Relaxed structures: GeSi11

In GeSi11, one Si atom in 22 (site 2 of 7) was replaced by Mg, P or As. All runs used one cell of 24 atoms, in which the atoms and the lattice relaxed.

Mg substituting for Si (site 2 of 7) in GeSi11 (Pmm2), 1 in 22, relaxed in r2SCAN (VASP):
24
Lattice="-3.8154 0.0001 -5.5142 3.8154 0.0001 -5.5142 0 -11.8299 0.0001" pbc="T T T"
Si 0 -3.925 -9.637
Si 0 -7.759 -9.513
Si 0 -0.145 -9.517
Si 0 -5.815 -8.301
Si 0 -2.064 -8.249
Mg 0 -9.867 -8.057
Ge -1.938 -5.88 -6.938
Ge 1.938 -5.88 -6.938
Si -1.937 -1.992 -6.936
Si 1.937 -1.992 -6.936
Si -2.573 -9.873 -6.575
Si 2.573 -9.873 -6.575
Si -2.022 -7.822 -5.506
Si 2.022 -7.822 -5.506
Si -1.953 -3.907 -5.545
Si 1.953 -3.907 -5.545
Si -2.018 -0.1 -5.513
Si 2.018 -0.1 -5.513
Si 0 -7.858 -4.281
Si 0 -0.047 -4.274
Si 0 -3.926 -4.226
Si 0 -9.865 -3.055
Si 0 -5.898 -2.899
Si 0 -1.982 -2.849

Mg substituting for Si (site 2 of 7) in GeSi11 (Pmm2), 1 in 22, relaxed in PBEsol (GPAW):
24
Lattice="-3.8149 0.0002 -5.5036 3.8149 0.0002 -5.5036 0 -11.8422 0.0004" pbc="T T T"
Si 0 -3.926 -9.617
Si 0 -7.788 -9.477
Si 0 -0.127 -9.482
Si 0 -5.823 -8.29
Si 0 -2.064 -8.231
Mg 0 -9.879 -7.98
Ge -1.943 -5.886 -6.927
Ge 1.943 -5.886 -6.927
Si -1.943 -1.99 -6.926
Si 1.943 -1.99 -6.926
Si -2.574 -9.885 -6.56
Si 2.574 -9.885 -6.56
Si -2.029 -7.832 -5.496
Si 2.029 -7.832 -5.496
Si -1.957 -3.907 -5.539
Si 1.957 -3.907 -5.539
Si -2.024 -0.1 -5.502
Si 2.024 -0.1 -5.502
Si 0 -7.866 -4.285
Si 0 -0.049 -4.276
Si 0 -3.928 -4.229
Si 0 -9.876 -3.062
Si 0 -5.904 -2.912
Si 0 -1.983 -2.855

P substituting for Si (site 2 of 7) in GeSi11 (Pmm2), 1 in 22, relaxed in r2SCAN (VASP):
24
Lattice="-3.8506 0.0004 -5.3908 3.8506 0.0004 -5.3908 0 -11.6116 0.0009" pbc="T T T"
Si 0 -11.593 -9.444
Si 0 -7.779 -9.45
Si 0 -3.853 -9.419
P 0 -9.683 -8.101
Si 0 -5.824 -8.12
Si 0 -1.911 -8.067
Si -1.927 -9.69 -6.751
Si 1.927 -9.69 -6.751
Ge -1.935 -5.805 -6.723
Ge 1.935 -5.805 -6.723
Si -1.936 -1.92 -6.721
Si 1.936 -1.92 -6.721
Si -1.908 -11.599 -5.389
Si 1.908 -11.599 -5.389
Si -1.908 -7.788 -5.386
Si 1.908 -7.788 -5.386
Si -1.927 -3.834 -5.367
Si 1.927 -3.834 -5.367
Si 0 -7.752 -4.039
Si 0 -3.852 -4.036
Si 0 -0.007 -4.038
Si 0 -9.683 -2.722
Si 0 -5.804 -2.739
Si 0 -1.929 -2.688

P substituting for Si (site 2 of 7) in GeSi11 (Pmm2), 1 in 22, relaxed in PBEsol (GPAW):
24
Lattice="-3.8503 0 -5.3919 3.8503 0 -5.3919 0 -11.6226 0" pbc="T T T"
Si 0 -7.794 -9.452
Si 0 -11.601 -9.446
Si 0 -3.855 -9.42
P 0 -9.694 -8.102
Si 0 -5.832 -8.128
Si 0 -1.911 -8.069
Si -1.921 -9.702 -6.756
Si 1.921 -9.702 -6.756
Ge -1.936 -5.81 -6.724
Ge 1.936 -5.81 -6.724
Si -1.936 -1.92 -6.724
Si 1.936 -1.92 -6.724
Si -1.905 -11.61 -5.391
Si 1.905 -11.61 -5.391
Si -1.905 -7.8 -5.388
Si 1.905 -7.8 -5.388
Si -1.926 -3.833 -5.368
Si 1.926 -3.833 -5.368
Si 0 -7.76 -4.036
Si 0 -3.853 -4.035
Si 0 -0.009 -4.034
Si 0 -9.694 -2.723
Si 0 -5.808 -2.745
Si 0 -1.932 -2.687

As substituting for Si (site 2 of 7) in GeSi11 (Pmm2), 1 in 22, relaxed in r2SCAN (VASP):
24
Lattice="-3.8633 -0.0002 -5.4176 3.8633 -0.0002 -5.4176 0 -11.6508 -0.0005" pbc="T T T"
Si 0 -7.724 -9.522
Si 0 -3.866 -9.479
Si 0 -0.065 -9.517
Si 0 -5.813 -8.162
As 0 -9.717 -8.134
Si 0 -1.949 -8.108
Ge -1.938 -5.816 -6.767
Ge 1.938 -5.816 -6.767
Si -1.938 -1.936 -6.765
Si 1.938 -1.936 -6.765
Si -1.995 -9.723 -6.732
Si 1.995 -9.723 -6.732
Si -1.918 -7.792 -5.411
Si 1.918 -7.792 -5.411
Si -1.933 -3.847 -5.398
Si 1.933 -3.847 -5.398
Si -1.918 -0.012 -5.415
Si 1.918 -0.012 -5.415
Si 0 -7.777 -4.061
Si 0 -3.866 -4.062
Si 0 -0.009 -4.059
Si 0 -5.821 -2.757
Si 0 -9.717 -2.737
Si 0 -1.939 -2.705

As substituting for Si (site 2 of 7) in GeSi11 (Pmm2), 1 in 22, relaxed in PBEsol (GPAW):
24
Lattice="-3.8653 -0.0002 -5.4154 3.8653 -0.0002 -5.4154 0 -11.6647 -0.0004" pbc="T T T"
Si 0 -7.737 -9.519
Si 0 -3.868 -9.474
Si 0 -0.065 -9.514
Si 0 -5.82 -8.162
As 0 -9.73 -8.13
Si 0 -1.95 -8.103
Ge -1.94 -5.822 -6.763
Ge 1.94 -5.822 -6.763
Si -1.94 -1.937 -6.762
Si 1.94 -1.937 -6.762
Si -1.996 -9.737 -6.73
Si 1.996 -9.737 -6.73
Si -1.917 -7.805 -5.409
Si 1.917 -7.805 -5.409
Si -1.935 -3.847 -5.394
Si 1.935 -3.847 -5.394
Si -1.918 -0.012 -5.412
Si 1.918 -0.012 -5.412
Si 0 -7.787 -4.058
Si 0 -3.867 -4.061
Si 0 -0.011 -4.056
Si 0 -5.826 -2.762
Si 0 -9.73 -2.739
Si 0 -1.941 -2.703
